Relaxed structures: Y5Ru2

Films of Y5Ru2 with (001) faces were cut to different thicknesses. Each has the bulk's composition, and bare surfaces. The in-plane lattice was held at the bulk's, and all atoms relaxed.

Y5Ru2 (C2/c), relaxed in PBEsol (GPAW):
{"group": "C2/c", "cell": {"a": 15.57, "b": 6.277, "c": 7.188, "beta": 97.25}, "sites": [["Ru", "8f", 0.1105, 0.2866, 0.0761], ["Y", "4e", 0, 0.4203, 0.75], ["Y", "8f", 0.0931, 0.1137, 0.4145], ["Y", "8f", 0.2169, 0.4234, 0.8143]]}

The (001) surface of Y5Ru2 (C2/c), 3.6 Å film, relaxed in PBEsol (GPAW):
7
Lattice="6.277 0 0 -3.1385 7.7851 0 0 0 15.4797" pbc="T T F"
Y -2.058 6.796 6.103
Y -0.263 2.629 7.177
Ru 1.975 1.169 7.499
Y 0.902 7.105 7.74
Ru -1.163 5.256 7.981
Y 2.875 3.796 8.303
Y -2.058 7.414 9.377

The (001) surface of Y5Ru2 (C2/c), 7.1 Å film, relaxed in PBEsol (GPAW):
14
Lattice="6.277 0 0 -3.1385 7.7851 0 0 0 19.0451" pbc="T T F"
Y -2.373 6.129 6.59
Ru 1.674 1.017 6.844
Y 0.508 3.584 7.178
Y 0.519 7.235 7.799
Y 3.551 2.604 8.306
Ru -1.208 5.101 8.693
Y 0.746 0.63 9.195
Y 2.393 5.342 9.85
Ru 4.347 0.871 10.352
Y -0.412 3.368 10.739
Y -0.519 6.522 11.246
Y 2.63 2.388 11.867
Ru 1.465 4.955 12.202
Y 2.373 7.628 12.455

The (001) surface of Y5Ru2 (C2/c), 10.7 Å film, relaxed in PBEsol (GPAW):
21
Lattice="6.277 0 0 -3.1385 7.7851 0 0 0 22.6105" pbc="T T F"
Y -2.396 6.091 6.598
Ru 1.689 1.034 6.787
Y 0.519 3.612 7.243
Y 0.525 7.174 7.807
Y 3.564 2.592 8.234
Ru -1.286 5.121 8.756
Y 0.772 0.6 9.1
Y 2.414 5.328 10.031
Ru 4.434 0.742 10.156
Y -0.481 3.336 10.774
Y -0.47 6.652 11.305
Y 2.658 2.182 11.837
Ru 1.295 4.776 12.455
Y 5.553 0.19 12.58
Y 3.911 4.918 13.51
Ru 1.853 0.397 13.854
Y 0.426 2.927 14.376
Y 0.525 6.129 14.804
Y 3.658 1.907 15.367
Ru -1.45 4.485 15.823
Y -2.396 7.212 16.013
